Relaxed structures: FeSb2S4

In FeSb2S4 at 3 GPa, every Sb atom was replaced by P, As or Bi. Each began in the structure of FeSb2S4, and the atoms and the lattice relaxed at 3 GPa within its symmetry.

FeSb2S4 (Pnma), at 3 GPa, relaxed in r2SCAN (doubtful):
{"group": "Pnma", "cell": {"a": 11.07, "b": 3.618, "c": 13.458}, "sites": [["Fe", "4c", 0.1691, 0.75, 0.8409], ["S", "4c", 0.0582, 0.25, 0.903], ["S", "4c", 0.0898, 0.75, 0.6894], ["S", "4c", 0.214, 0.75, 0.2809], ["S", "4c", 0.2316, 0.25, 0.4882], ["Sb", "4c", 0.0351, 0.75, 0.3887], ["Sb", "4c", 0.1473, 0.25, 0.0789]]}

FeP2S4 (Pnma), at 3 GPa, relaxed in r2SCAN (doubtful):
{"group": "Pnma", "cell": {"a": 10.433, "b": 3.33, "c": 13.456}, "sites": [["Fe", "4c", 0.1771, 0.75, 0.8353], ["P", "4c", 0.041, 0.75, 0.3646], ["P", "4c", 0.1561, 0.25, 0.0463], ["S", "4c", 0.0588, 0.25, 0.9038], ["S", "4c", 0.0826, 0.75, 0.6878], ["S", "4c", 0.1973, 0.75, 0.2677], ["S", "4c", 0.2225, 0.25, 0.4877]]}

FeP2S4 (Pnma), at 3 GPa, relaxed in PBEsol (doubtful):
{"group": "Pnma", "cell": {"a": 10.032, "b": 3.324, "c": 12.891}, "sites": [["Fe", "4c", 0.171, 0.75, 0.833], ["P", "4c", 0.0409, 0.75, 0.3796], ["P", "4c", 0.153, 0.25, 0.0564], ["S", "4c", 0.0528, 0.25, 0.9023], ["S", "4c", 0.0859, 0.75, 0.6792], ["S", "4c", 0.1993, 0.75, 0.2705], ["S", "4c", 0.2251, 0.25, 0.4865]]}

FeAs2S4 (Pnma), at 3 GPa, relaxed in r2SCAN (doubtful):
{"group": "Pnma", "cell": {"a": 10.682, "b": 3.444, "c": 13.392}, "sites": [["As", "4c", 0.0354, 0.75, 0.3758], ["As", "4c", 0.1513, 0.25, 0.0597], ["Fe", "4c", 0.1738, 0.75, 0.8376], ["S", "4c", 0.0581, 0.25, 0.9024], ["S", "4c", 0.0887, 0.75, 0.6878], ["S", "4c", 0.2032, 0.75, 0.2746], ["S", "4c", 0.2274, 0.25, 0.4885]]}

FeAs2S4 (Pnma), at 3 GPa, relaxed in PBEsol (doubtful):
{"group": "Pnma", "cell": {"a": 10.337, "b": 3.423, "c": 12.937}, "sites": [["As", "4c", 0.0347, 0.75, 0.3902], ["As", "4c", 0.1519, 0.25, 0.07], ["Fe", "4c", 0.1686, 0.75, 0.8354], ["S", "4c", 0.0548, 0.25, 0.901], ["S", "4c", 0.0932, 0.75, 0.6806], ["S", "4c", 0.2054, 0.75, 0.277], ["S", "4c", 0.2285, 0.25, 0.4854]]}

FeBi2S4 (Pnma), at 3 GPa, relaxed in r2SCAN (doubtful):
{"group": "Pnma", "cell": {"a": 11.174, "b": 3.701, "c": 13.549}, "sites": [["Bi", "4c", 0.038, 0.75, 0.3931], ["Bi", "4c", 0.1478, 0.25, 0.0873], ["Fe", "4c", 0.1663, 0.75, 0.839], ["S", "4c", 0.0577, 0.25, 0.9013], ["S", "4c", 0.092, 0.75, 0.6883], ["S", "4c", 0.2194, 0.75, 0.2786], ["S", "4c", 0.2312, 0.25, 0.4839]]}

FeBi2S4 (Pnma), at 3 GPa, relaxed in PBEsol (doubtful):
{"group": "Pnma", "cell": {"a": 10.997, "b": 3.636, "c": 13.354}, "sites": [["Bi", "4c", 0.0375, 0.75, 0.3985], ["Bi", "4c", 0.1495, 0.25, 0.0974], ["Fe", "4c", 0.1621, 0.75, 0.8414], ["S", "4c", 0.0589, 0.25, 0.9035], ["S", "4c", 0.0958, 0.75, 0.6894], ["S", "4c", 0.2262, 0.75, 0.2832], ["S", "4c", 0.2325, 0.25, 0.4838]]}
